Relaxed structures: Mn2AlZn

In Mn2AlZn, every Zn atom was replaced by Ga, In or Pt. Each began in the structure of Mn2AlZn, and the atoms and the lattice relaxed within its symmetry.

Mn2AlZn (P4/mmm), spin-polarized, relaxed in r2SCAN (our DFT code):
{"group": "P4/mmm", "cell": {"a": 3.852, "c": 3.678}, "sites": [["Al", "1d", 0.5, 0.5, 0.5], ["Mn", "2f", 0, 0.5, 0], ["Zn", "1b", 0, 0, 0.5]]}

Mn2AlZn (P4/mmm), spin-polarized, relaxed in LDA (VASP):
{"group": "P4/mmm", "cell": {"a": 3.747, "c": 3.471}, "sites": [["Al", "1d", 0.5, 0.5, 0.5], ["Mn", "2f", 0, 0.5, 0], ["Zn", "1b", 0, 0, 0.5]]}

Mn2AlZn (P4/mmm), spin-polarized, relaxed in LAK (VASP):
{"group": "P4/mmm", "cell": {"a": 3.988, "c": 3.828}, "sites": [["Al", "1d", 0.5, 0.5, 0.5], ["Mn", "2f", 0, 0.5, 0], ["Zn", "1b", 0, 0, 0.5]]}

Mn2AlZn (P4/mmm), spin-polarized, relaxed in HISS (our DFT code) (doubtful):
{"group": "P4/mmm", "cell": {"a": 3.988, "c": 3.956}, "sites": [["Al", "1d", 0.5, 0.5, 0.5], ["Mn", "2f", 0, 0.5, 0], ["Zn", "1b", 0, 0, 0.5]]}

Mn2AlZn (P4/mmm), spin-polarized, relaxed in AM05 (SIESTA):
{"group": "P4/mmm", "cell": {"a": 3.779, "c": 3.549}, "sites": [["Al", "1d", 0.5, 0.5, 0.5], ["Mn", "2f", 0, 0.5, 0], ["Zn", "1b", 0, 0, 0.5]]}

Mn2AlGa (P4/mmm), spin-polarized, relaxed in LDA (VASP) (doubtful: it relaxed to a cell whose proportions differ from the given one's by over 8%):
{"group": "P4/mmm", "cell": {"a": 3.786, "c": 3.413}, "sites": [["Al", "1d", 0.5, 0.5, 0.5], ["Ga", "1b", 0, 0, 0.5], ["Mn", "2f", 0, 0.5, 0]]}

Mn2AlGa (P4/mmm), spin-polarized, relaxed in HISS (our DFT code) (doubtful):
{"group": "P4/mmm", "cell": {"a": 4.021, "c": 4.009}, "sites": [["Al", "1d", 0.5, 0.5, 0.5], ["Ga", "1b", 0, 0, 0.5], ["Mn", "2f", 0, 0.5, 0]]}

Mn2AlGa (P4/mmm), spin-polarized, relaxed in HSE06 (our DFT code) (doubtful):
{"group": "P4/mmm", "cell": {"a": 3.995, "c": 3.994}, "sites": [["Al", "1d", 0.5, 0.5, 0.5], ["Ga", "1b", 0, 0, 0.5], ["Mn", "2f", 0, 0.5, 0]]}

Mn2AlIn (P4/mmm), spin-polarized, relaxed in r2SCAN (our DFT code):
{"group": "P4/mmm", "cell": {"a": 4.061, "c": 3.916}, "sites": [["Al", "1d", 0.5, 0.5, 0.5], ["In", "1b", 0, 0, 0.5], ["Mn", "2f", 0, 0.5, 0]]}

Mn2AlIn (P4/mmm), spin-polarized, relaxed in LDA (VASP):
{"group": "P4/mmm", "cell": {"a": 3.944, "c": 3.588}, "sites": [["Al", "1d", 0.5, 0.5, 0.5], ["In", "1b", 0, 0, 0.5], ["Mn", "2f", 0, 0.5, 0]]}

Mn2AlIn (P4/mmm), spin-polarized, relaxed in HISS (our DFT code) (doubtful):
{"group": "P4/mmm", "cell": {"a": 4.221, "c": 4.167}, "sites": [["Al", "1d", 0.5, 0.5, 0.5], ["In", "1b", 0, 0, 0.5], ["Mn", "2f", 0, 0.5, 0]]}

Mn2AlIn (P4/mmm), spin-polarized, relaxed in HSE06 (our DFT code):
{"group": "P4/mmm", "cell": {"a": 4.192, "c": 4.138}, "sites": [["Al", "1d", 0.5, 0.5, 0.5], ["In", "1b", 0, 0, 0.5], ["Mn", "2f", 0, 0.5, 0]]}

Mn2AlPt (P4/mmm), spin-polarized, not the ground state, relaxed in PBEsol (our DFT code):
{"group": "P4/mmm", "cell": {"a": 3.674, "c": 3.865}, "sites": [["Al", "1d", 0.5, 0.5, 0.5], ["Mn", "2f", 0, 0.5, 0], ["Pt", "1b", 0, 0, 0.5]]}

Mn2AlPt (P4/mmm), spin-polarized, not the ground state, relaxed in LDA (VASP):
{"group": "P4/mmm", "cell": {"a": 3.615, "c": 3.856}, "sites": [["Al", "1d", 0.5, 0.5, 0.5], ["Mn", "2f", 0, 0.5, 0], ["Pt", "1b", 0, 0, 0.5]]}

Mn2AlPt (P4/mmm), spin-polarized, not the ground state, relaxed in LAK (VASP):
{"group": "P4/mmm", "cell": {"a": 3.848, "c": 4.05}, "sites": [["Al", "1d", 0.5, 0.5, 0.5], ["Mn", "2f", 0, 0.5, 0], ["Pt", "1b", 0, 0, 0.5]]}

Mn2AlPt (P4/mmm), spin-polarized, not the ground state, relaxed in OFR2 (VASP):
{"group": "P4/mmm", "cell": {"a": 3.773, "c": 3.909}, "sites": [["Al", "1d", 0.5, 0.5, 0.5], ["Mn", "2f", 0, 0.5, 0], ["Pt", "1b", 0, 0, 0.5]]}

Mn2AlPt (P4/mmm), spin-polarized, not the ground state, relaxed in HISS (our DFT code):
{"group": "P4/mmm", "cell": {"a": 3.851, "c": 4.11}, "sites": [["Al", "1d", 0.5, 0.5, 0.5], ["Mn", "2f", 0, 0.5, 0], ["Pt", "1b", 0, 0, 0.5]]}

Mn2AlPt (P4/mmm), spin-polarized, not the ground state, relaxed in HSE06 (our DFT code):
{"group": "P4/mmm", "cell": {"a": 3.837, "c": 4.089}, "sites": [["Al", "1d", 0.5, 0.5, 0.5], ["Mn", "2f", 0, 0.5, 0], ["Pt", "1b", 0, 0, 0.5]]}

Mn2AlPt (P4/mmm), spin-polarized, not the ground state, relaxed in AM05 (SIESTA):
{"group": "P4/mmm", "cell": {"a": 3.675, "c": 3.865}, "sites": [["Al", "1d", 0.5, 0.5, 0.5], ["Mn", "2f", 0, 0.5, 0], ["Pt", "1b", 0, 0, 0.5]]}
